Relaxed structures: C2N2S

In C2N2S, every S atom was replaced by O or Se. Each began in the structure of C2N2S, and the atoms and the lattice relaxed within its symmetry.

C2N2O (Pbca), relaxed in r2SCAN+D3(BJ):
{"group": "Pbca", "cell": {"a": 6.563, "b": 12.153, "c": 7.267}, "sites": [["C", "8c", 0.1432, 0.5881, 0.9117], ["C", "8c", 0.2436, 0.6468, 0.1897], ["N", "8c", 0.0223, 0.5677, 0.8018], ["N", "8c", 0.2201, 0.6822, 0.3354], ["O", "8c", 0.2109, 0.105, 0.0298]]}

C2N2O (Pbca), relaxed in rVV10:
{"group": "Pbca", "cell": {"a": 6.517, "b": 12.219, "c": 7.288}, "sites": [["C", "8c", 0.1488, 0.5884, 0.9113], ["C", "8c", 0.2491, 0.1483, 0.1906], ["N", "8c", 0.0257, 0.567, 0.8016], ["N", "8c", 0.227, 0.6845, 0.3367], ["O", "8c", 0.2021, 0.1057, 0.0301]]}

C2N2Se (Pbca), relaxed in r2SCAN+D3(BJ):
{"group": "Pbca", "cell": {"a": 6.714, "b": 12.695, "c": 8.528}, "sites": [["C", "8c", 0.0894, 0.6116, 0.8935], ["C", "8c", 0.2227, 0.6365, 0.1825], ["N", "8c", 0.0615, 0.1039, 0.671], ["N", "8c", 0.1534, 0.6437, 0.3061], ["Se", "8c", 0.1622, 0.1242, 0.9862]]}

C2N2Se (Pbca), relaxed in rVV10:
{"group": "Pbca", "cell": {"a": 6.826, "b": 12.627, "c": 8.463}, "sites": [["C", "8c", 0.0933, 0.6102, 0.8907], ["C", "8c", 0.2218, 0.6368, 0.1869], ["N", "8c", 0.0544, 0.1022, 0.6775], ["N", "8c", 0.1502, 0.6445, 0.3113], ["Se", "8c", 0.159, 0.1235, 0.9871]]}

C2N2Se (Pbca), held on the lattice of C2N2S, relaxed in r2SCAN+D3(BJ):
{"group": "Pbca", "cell": {"a": 6.567, "b": 12.25, "c": 8.421}, "sites": [["C", "8c", 0.0842, 0.6125, 0.8965], ["C", "8c", 0.2312, 0.6357, 0.1847], ["N", "8c", 0.0732, 0.1056, 0.6643], ["N", "8c", 0.1637, 0.642, 0.311], ["Se", "8c", 0.1581, 0.1244, 0.9837]]}

C2N2Se (Pbca), held on the lattice of C2N2S, relaxed in rVV10:
{"group": "Pbca", "cell": {"a": 6.596, "b": 12.222, "c": 8.374}, "sites": [["C", "8c", 0.0827, 0.6116, 0.8956], ["C", "8c", 0.2312, 0.6362, 0.1888], ["N", "8c", 0.0746, 0.1042, 0.6669], ["N", "8c", 0.1624, 0.643, 0.3165], ["Se", "8c", 0.1558, 0.124, 0.9837]]}
